Relaxed structures: SrCaNiZn

Films of SrCaNiZn with (11-20) faces were cut to different thicknesses. Each has the bulk's composition, and bare surfaces. Indices refer to the conventional cell of the ordered crystal (R3m). The in-plane lattice was held at the bulk's, and all atoms relaxed.

SrCaNiZn (R3m), relaxed in r2SCAN+rVV10 (our DFT code):
{"group": "R3m", "cell": {"a": 4.168, "c": 22.676}, "sites": [["Ca", "3a", 0, 0, 0.8255], ["Ni", "3a", 0, 0, 0.5741], ["Sr", "3a", 0, 0, 0.9995], ["Zn", "3a", 0, 0, 0.2401]]}

SrCaNiZn (R3m), relaxed in AM05 (SIESTA):
{"group": "R3m", "cell": {"a": 4.14, "c": 22.116}, "sites": [["Ca", "3a", 0, 0, 0.176], ["Ni", "3a", 0, 0, 0.4258], ["Sr", "3a", 0, 0, 0.999], ["Zn", "3a", 0, 0, 0.76]]}

The (11-20) surface of SrCaNiZn (R3m), 4.2 Å film, relaxed in r2SCAN (our DFT code):
8
Lattice="7.991 0.0536 0 -2.2432 6.9016 0 0 0 15.085" pbc="T T F"
Zn 4.001 5.965 6.086
Sr 6.848 3.013 6.367
Ca 3.228 1.789 6.728
Ni 4.439 4.153 7.492
Ni 5.56 0.702 7.592
Ca 2.107 5.24 8.357
Sr 5.727 6.464 8.718
Zn 5.122 2.514 8.999

The (11-20) surface of SrCaNiZn (R3m), 4.2 Å film, relaxed in PBEsol (our DFT code):
8
Lattice="7.7922 0.0016 0 -2.232 6.8674 0 0 0 15.085" pbc="T T F"
Zn 3.866 5.922 6.073
Sr 6.679 2.938 6.387
Ca 3.114 1.738 6.746
Ni 4.301 4.097 7.469
Ni 5.417 0.664 7.616
Ca 1.998 5.172 8.339
Sr 5.563 6.372 8.698
Zn 4.982 2.488 9.012

The (11-20) surface of SrCaNiZn (R3m), 4.2 Å film, relaxed in r2SCAN+rVV10 (our DFT code):
8
Lattice="7.9307 0.0468 0 -2.2319 6.8671 0 0 0 15.085" pbc="T T F"
Zn 3.965 5.925 6.084
Sr 6.801 3.003 6.361
Ca 3.196 1.771 6.715
Ni 4.403 4.127 7.496
Ni 5.519 0.693 7.589
Ca 2.08 5.205 8.37
Sr 5.685 6.437 8.724
Zn 5.081 2.492 9.001

The (11-20) surface of SrCaNiZn (R3m), 4.2 Å film, relaxed in AM05 (SIESTA):
8
Lattice="7.753 0.0071 0 -2.216 6.8181 0 0 0 15.085" pbc="T T F"
Zn 3.701 6.13 6.109
Sr 6.743 2.781 6.495
Ca 3.179 1.58 6.718
Ni 4.257 4.115 7.192
Ni 5.365 0.706 7.893
Ca 2.071 4.989 8.367
Sr 5.635 6.19 8.59
Zn 4.809 2.721 8.976

The (11-20) surface of SrCaNiZn (R3m), 6.3 Å film, relaxed in r2SCAN (our DFT code):
12
Lattice="7.991 0.0536 0 -2.2432 6.9016 0 0 0 17.17" pbc="T T F"
Sr 6.814 3.418 6.41
Zn 4.061 5.208 6.523
Ca 3.133 2.22 6.648
Ni 5.592 0.546 6.653
Sr 7.952 0.068 8.585
Zn 5.286 1.764 8.585
Ni 4.52 4.027 8.585
Ca 1.955 5.763 8.585
Ni 5.592 0.546 10.517
Ca 3.133 2.22 10.522
Zn 4.061 5.208 10.647
Sr 6.814 3.418 10.76

The (11-20) surface of SrCaNiZn (R3m), 6.3 Å film, relaxed in PBEsol (our DFT code):
12
Lattice="7.7922 0.0016 0 -2.232 6.8674 0 0 0 17.17" pbc="T T F"
Sr 6.637 3.363 6.447
Zn 3.911 5.138 6.502
Ni 5.46 0.516 6.652
Ca 3.035 2.165 6.66
Sr 7.746 0.004 8.585
Zn 5.15 1.726 8.585
Ni 4.375 3.973 8.585
Ca 1.87 5.722 8.585
Ni 5.46 0.516 10.518
Ca 3.035 2.165 10.51
Sr 6.637 3.363 10.723
Zn 3.911 5.138 10.667

The (11-20) surface of SrCaNiZn (R3m), 6.3 Å film, relaxed in r2SCAN+rVV10 (our DFT code):
12
Lattice="7.9307 0.0468 0 -2.2319 6.8671 0 0 0 17.17" pbc="T T F"
Sr 6.772 3.405 6.408
Zn 4.019 5.173 6.523
Ca 3.101 2.191 6.642
Ni 5.553 0.543 6.657
Sr 7.898 0.061 8.585
Zn 5.248 1.757 8.585
Ni 4.48 4.009 8.585
Ca 1.925 5.726 8.585
Ni 5.553 0.543 10.513
Ca 3.101 2.191 10.528
Zn 4.019 5.173 10.647
Sr 6.772 3.405 10.762

The (11-20) surface of SrCaNiZn (R3m), 6.3 Å film, relaxed in AM05 (SIESTA):
12
Lattice="7.753 0.0071 0 -2.216 6.8181 0 0 0 17.17" pbc="T T F"
Sr 6.64 3.355 6.495
Zn 3.894 5.099 6.501
Ni 5.428 0.515 6.651
Ca 2.994 2.145 6.685
Sr 7.719 0.025 8.585
Zn 5.123 1.708 8.585
Ni 4.36 3.947 8.585
Ca 1.845 5.684 8.585
Ni 5.428 0.515 10.519
Ca 2.994 2.145 10.485
Sr 6.64 3.355 10.675
Zn 3.894 5.099 10.669

The (11-20) surface of SrCaNiZn (R3m), 8.3 Å film, relaxed in r2SCAN (our DFT code):
16
Lattice="7.991 0.0536 0 -2.2432 6.9016 0 0 0 19.2549" pbc="T T F"
Sr 6.775 3.372 6.403
Zn 4.024 5.251 6.449
Ca 3.159 2.194 6.666
Ni 5.574 0.59 6.755
Ni 4.525 4.01 8.411
Sr -0.003 0.01 8.509
Ca 1.959 5.745 8.578
Zn 5.272 1.714 8.747
Zn 4.15 5.165 10.508
Ca 3.08 2.294 10.677
Sr -1.125 3.46 10.746
Ni 5.646 0.559 10.843
Ni 4.452 4.04 12.499
Ca 2.038 5.644 12.589
Zn 5.146 1.801 12.806
Sr 5.653 6.823 12.852

The (11-20) surface of SrCaNiZn (R3m), 8.3 Å film, relaxed in PBEsol (our DFT code):
16
Lattice="7.7922 0.0016 0 -2.232 6.8674 0 0 0 19.2549" pbc="T T F"
Zn 3.88 5.184 6.433
Sr 6.606 3.315 6.461
Ca 3.058 2.142 6.685
Ni 5.436 0.556 6.761
Ni 4.387 3.952 8.406
Sr 7.789 0.008 8.51
Ca 1.866 5.696 8.583
Zn 5.13 1.67 8.758
Zn 4.014 5.103 10.497
Ca 2.982 2.263 10.672
Sr 6.673 3.442 10.745
Ni 5.503 0.518 10.849
Ni 4.32 3.99 12.494
Ca 1.942 5.576 12.57
Zn 4.996 1.751 12.822
Sr 5.49 6.749 12.794

The (11-20) surface of SrCaNiZn (R3m), 8.3 Å film, relaxed in r2SCAN+rVV10 (our DFT code):
16
Lattice="7.9307 0.0468 0 -2.2319 6.8671 0 0 0 19.2549" pbc="T T F"
Sr 6.734 3.358 6.405
Zn 3.987 5.22 6.451
Ca 3.127 2.17 6.659
Ni 5.534 0.586 6.762
Ni 4.487 3.987 8.413
Sr 0.004 0.012 8.514
Ca 1.929 5.706 8.582
Zn 5.229 1.701 8.751
Zn 4.113 5.135 10.504
Ca 3.045 2.272 10.673
Sr -1.112 3.446 10.741
Ni 5.603 0.553 10.842
Ni 4.418 4.02 12.493
Ca 2.011 5.604 12.595
Zn 5.103 1.786 12.804
Sr 5.618 6.792 12.85

The (11-20) surface of SrCaNiZn (R3m), 8.3 Å film, relaxed in AM05 (SIESTA):
16
Lattice="7.753 0.0071 0 -2.216 6.8181 0 0 0 19.2549" pbc="T T F"
Zn 3.869 5.166 6.445
Sr 6.605 3.298 6.527
Ca 3.022 2.136 6.74
Ni 5.391 0.573 6.783
Ni 4.387 3.907 8.388
Sr 0.026 0.021 8.514
Ca 1.819 5.644 8.566
Zn 5.103 1.641 8.807
Zn 3.995 5.05 10.448
Ca 2.927 2.235 10.689
Sr -1.082 3.43 10.741
Ni 5.495 0.498 10.867
Ni 4.283 3.982 12.472
Ca 1.914 5.545 12.515
Sr 5.497 6.707 12.728
Zn 4.977 1.757 12.81
